Relaxed structures: CoCu2

In CoCu2, every Cu atom was replaced by Ag or Pt. Each began in the structure of CoCu2, and the atoms and the lattice relaxed within its symmetry.

CoPt2 (I4/mmm), held on the lattice of CoCu2, spin-polarized, relaxed in PBEsol (VASP):
{"group": "I4/mmm", "cell": {"a": 2.452, "c": 11.018}, "sites": [["Co", "2a", 0, 0, 0], ["Pt", "4e", 0, 0, 0.3428]]}
